Computed properties of Sn2Pb6Se5Te2S (Pm)

This crystal was derived from Sn2Ge6Se5Te3 (Pm; itself made from GeSe by substitution) by replacing Ge by Pb, then replacing 33.3% of the Te by S in an ordered pattern.

How was it computed?
The geometry is from PBEsol (420 eV cutoff) under symmetry constraints. Single-point runs followed with the hybrid HSE06.

Computing times, on virtual CPUs of a shared Intel Xeon (Granite Rapids) server
Method | k-points | One run
PBEsol | 3×5×2 | 2.8 min on 2 CPUs
r2SCAN | 3×5×2 | 3.2 min on 1 CPU
HSE06 | 2×3×1 | 8.3 min on 2 CPUs
One run is the wall time to compute the 16-atom cell from scratch, at fixed geometry with those k-points, plus any analysis of its bands, orbitals and charges, which differs between methods.

Spin-orbit coupling is left out of the properties listed below, though the crystal holds Pb and Te. The formation energy's elemental references include the S8 molecule.

What does the calculation predict?
Band gap (eV): PBEsol gives 0.15, HSE06 gives 0.58
Formation energy (eV/atom): PBEsol gives −0.453
Volume per atom (Å³): PBEsol gives 29.10

The PBEsol gap is so narrow that the bands may be crossed or inverted.

What is known of its stability?
At 0 K, the machine-learned potential PET-OMat-S finds no imaginary vibration in a supercell of 32 atoms. Its PBEsol energy of mixing from Sn2Pb6Se5Te3 and Sn2Pb6Se5S3 in the Pm structure is +14 meV/atom.

Where are the atoms?
The crystal is monoclinic, Pm (No. 6), with a = 8.707 Å, b = 4.326 Å, c = 12.361 Å, β = 90.6°. Its sites are Pb 1b (0.117, 1/2, 0.8936), 1a (0.360, 0, 0.6175), 1b (0.639, 1/2, 0.8845), 1a (0.868, 0, 0.1310), 1a (0.886, 0, 0.6298), 1b (0.616, 1/2, 0.3685); Se 1a (0.884, 0, 0.3723), 1b (0.633, 1/2, 0.1243), 1a (0.882, 0, 0.8748), 1a (0.372, 0, 0.3655), 1b (0.127, 1/2, 0.6103); Sn 1a (0.351, 0, 0.1328), 1b (0.114, 1/2, 0.3770); S 1b (0.144, 1/2, 0.1245); Te 1a (0.379, 0, 0.8721), 1b (0.627, 1/2, 0.6216).